Relaxed structures: CoAuTl2Al2

Films of CoAuTl2Al2 with (11-20) faces were cut to different thicknesses. Each has the bulk's composition, and bare surfaces. Indices refer to the conventional cell of the ordered crystal (R-3m). The in-plane lattice was held at the bulk's, and all atoms relaxed.

The (11-20) surface of CoAuTl2Al2 (R-3m), 4.2 Å film, relaxed in PBE:
12
Lattice="8.7771 -0.0001 0 -2.0283 7.0211 0 0 0 15.1097" pbc="T T F"
Al 3.714 2.241 6.317
Al 3.035 4.78 6.317
Tl 6.777 0.884 6.494
Tl -0.029 6.137 6.494
Au -1.014 3.511 6.563
Co 4.389 0 6.768
Co 3.374 3.51 8.341
Au 0 0 8.546
Tl 0.986 2.627 8.616
Tl 5.763 4.394 8.616
Al 4.049 1.269 8.793
Al 2.7 5.751 8.793

The (11-20) surface of CoAuTl2Al2 (R-3m), 6.3 Å film, relaxed in PBE:
18
Lattice="8.7771 -0.0001 0 -2.0283 7.0211 0 0 0 17.2193" pbc="T T F"
Tl 6.957 0.737 6.021
Tl -0.208 6.284 6.021
Au -1.014 3.511 6.541
Co 4.389 0 6.634
Al 4.168 2.297 6.814
Al 2.581 4.724 6.814
Au 0 0 8.61
Al 3.13 0.471 8.61
Tl 0.852 2.679 8.61
Co 3.374 3.51 8.61
Tl 5.897 4.342 8.61
Al 3.619 6.55 8.61
Al 4.168 2.297 10.405
Al 2.581 4.724 10.405
Co 4.389 0 10.585
Au -1.014 3.511 10.679
Tl 6.957 0.737 11.198
Tl -0.208 6.284 11.198

The (11-20) surface of CoAuTl2Al2 (R-3m), 8.4 Å film, relaxed in PBE:
24
Lattice="8.7771 -0.0001 0 -2.0283 7.0211 0 0 0 19.329" pbc="T T F"
Al 3.899 2.303 6.443
Au -1.014 3.511 6.439
Al 2.85 4.718 6.443
Tl 6.797 0.862 6.48
Tl -0.048 6.158 6.48
Co 4.389 0 6.659
Au 0 0 8.518
Co 3.374 3.51 8.546
Tl 0.824 2.777 8.628
Tl 5.925 4.244 8.628
Al 3.559 0.999 8.668
Al 3.189 6.022 8.668
Tl 6.939 0.733 10.701
Al 4.204 2.511 10.661
Al 2.545 4.51 10.661
Tl -0.19 6.288 10.701
Co 4.389 0 10.783
Au -1.014 3.511 10.811
Co 3.374 3.51 12.67
Tl 0.966 2.648 12.849
Tl 5.783 4.373 12.849
Au 0 0 12.89
Al 3.864 1.207 12.886
Al 2.885 5.814 12.886
